Relaxed structures: Pd2AuAg2In2

Films of Pd2AuAg2In2 were cut with (100) or (110) faces. Each has the bulk's composition, and bare surfaces. Indices refer to the conventional cell of the ordered crystal (C2/m). The in-plane lattice was held at the bulk's, and all atoms relaxed.

Pd2AuAg2In2 (C2/m), relaxed in PBEsol:
{"group": "C2/m", "cell": {"a": 9.182, "b": 4.119, "c": 6.434, "beta": 96.77}, "sites": [["Ag", "4i", 0.0737, 0.5, 0.7082], ["Au", "2a", 0, 0, 0], ["In", "4i", 0.2146, 0.5, 0.1816], ["Pd", "4i", 0.1378, 0, 0.4242]]}

The (100) surface of Pd2AuAg2In2 (C2/m), 9.1 Å film, relaxed in r2SCAN:
14
Lattice="4.1612 0 0 0 6.4718 0 0 0 21.503" pbc="T T F"
In 0 5.21 6.586
Pd 2.081 3.75 7.391
Ag 0 1.91 7.577
Au 2.081 6.47 8.005
Ag 0 4.192 9.362
Pd 2.081 2.233 9.68
In 0 0.47 10.107
In 2.081 4.389 11.396
Pd 0 2.626 11.823
Ag 2.081 0.667 12.141
Au 0 4.86 13.498
Ag 2.081 2.949 13.926
Pd 0 1.109 14.112
In 2.081 6.121 14.917

The (100) surface of Pd2AuAg2In2 (C2/m), 9.1 Å film, relaxed in PBEsol:
14
Lattice="4.1197 0 0 0 6.4333 0 0 0 21.503" pbc="T T F"
In 0 5.145 6.616
Pd 2.06 3.617 7.391
Ag 0 1.753 7.656
Au 2.06 6.265 8.204
Ag 0 4.13 9.311
Pd 2.06 2.181 9.693
In 0 0.436 10.21
In 2.06 4.394 11.293
Pd 0 2.649 11.81
Ag 2.06 0.7 12.192
Au 0 4.998 13.299
Ag 2.06 3.077 13.847
Pd 0 1.213 14.112
In 2.06 6.118 14.887

The (110) surface of Pd2AuAg2In2 (C2/m), 11.3 Å film, relaxed in r2SCAN:
21
Lattice="6.4717 0.025 0 -0.5182 5.0604 0 0 0 23.7003" pbc="T T F"
Ag 4.172 4.748 6.666
In 1.025 0.752 6.918
Pd 3.374 2.103 7.559
Au 6.068 3.143 7.931
Pd 2.131 4.435 8.562
In 4.997 0.747 9.214
Ag 1.507 1.84 9.655
Ag 4.009 3.167 10.274
In 0.429 4.287 10.701
Pd 3.346 0.493 11.35
Au 5.94 1.68 11.85
Pd 2.063 2.843 12.35
In 4.462 4.109 12.999
Ag 1.4 0.169 13.426
Ag 3.902 1.496 14.045
In 0.413 2.589 14.486
Pd 2.76 3.961 15.139
Au 5.813 0.217 15.769
Pd 2.035 1.233 16.141
In 4.385 2.583 16.783
Ag 0.719 3.648 17.034

The (110) surface of Pd2AuAg2In2 (C2/m), 11.3 Å film, relaxed in PBEsol:
21
Lattice="6.4333 -0.004 0 -0.5376 5.003 0 0 0 23.7003" pbc="T T F"
Ag 4.118 4.712 6.716
In 0.999 0.779 6.981
Pd 3.344 2.099 7.617
Au 6 3.126 7.98
Pd 2.094 4.393 8.595
In 4.979 0.723 9.241
Ag 1.472 1.824 9.682
Ag 3.972 3.117 10.287
In 0.396 4.233 10.719
Pd 3.314 0.48 11.352
Au 5.898 1.634 11.85
Pd 2.049 2.792 12.348
In 4.429 4.042 12.981
Ag 1.39 0.155 13.413
Ag 3.891 1.448 14.018
In 0.383 2.549 14.459
Pd 2.731 3.882 15.106
Au 5.795 0.142 15.72
Pd 2.018 1.173 16.083
In 4.364 2.493 16.719
Ag 0.707 3.563 16.984
